Computed properties of TaSbO5 (Amm2)

TaSbO5 was modelled from TaNbO5 (Pmn21; itself made from Ta2O5 by substitution) by replacing Nb by Sb.

The geometry is from PBEsol (VASP, 520 eV cutoff) under symmetry constraints. Single-point runs followed with the hybrid HSE06@PBE (GPAW) and r2SCAN (GPAW). Values from the machine-learned potential MACE-MPA-0 follow a separate relaxation.

data_TaSbO5
_symmetry_space_group_name_H-M 'Amm2'
_symmetry_Int_Tables_number 38
_cell_length_a 3.841
_cell_length_b 3.862
_cell_length_c 13.03
_cell_angle_alpha 90
_cell_angle_beta 90
_cell_angle_gamma 90
loop_
_atom_site_label
_atom_site_fract_x
_atom_site_fract_y
_atom_site_fract_z
O1 0 0 0.6879
O2 0 0 0.3116
O3 0.5 0 0.8497
O4 0.5 0 0.1444
O5 0 0 0.9999
Sb1 0 0 0.1496
Ta1 0 0 0.8569

Ta has 6 O at 1.86 to 2.20 Å; Sb has 6 O at 1.92 to 2.11 Å.

At 0 K, PBEsol finds it unstable, with imaginary vibration at the zone centre (down to 48i cm⁻¹).

Property | Method and value
Band gap (eV) | PBEsol gives 1.21, HSE06@PBE gives 3.01, r2SCAN gives 1.95
Formation energy (eV/atom) | PBEsol gives −2.106
Volume per atom (Å³) | PBEsol gives 13.81, MACE-MPA-0 gives 14.24
Bulk modulus (GPa) | MACE-MPA-0 gives 183
Harmonic-mean electron mass (m_e) | PBEsol gives 0.469
Harmonic-mean hole mass (m_e) | PBEsol gives 1.94
Mean electronic permittivity | PBEsol gives 4.71

In PBEsol the valence edge is mainly O p; the conduction edge is mainly Sb s and O p.

Computing times, on virtual CPUs of a shared server
Method | k-points | One run
PBEsol (VASP) | 7×7×2 | not given
r2SCAN (GPAW) | 7×7×2 | 11 min on 8 CPUs
HSE06@PBE (GPAW) | 4×4×1 | 4.2 min on 4 CPUs
MACE-MPA-0 | n/a | under 1 s on 1 CPU
One run is the wall time to compute the 14-atom cell from scratch, at fixed geometry with those k-points, plus any analysis of its bands, orbitals and charges, which differs between methods.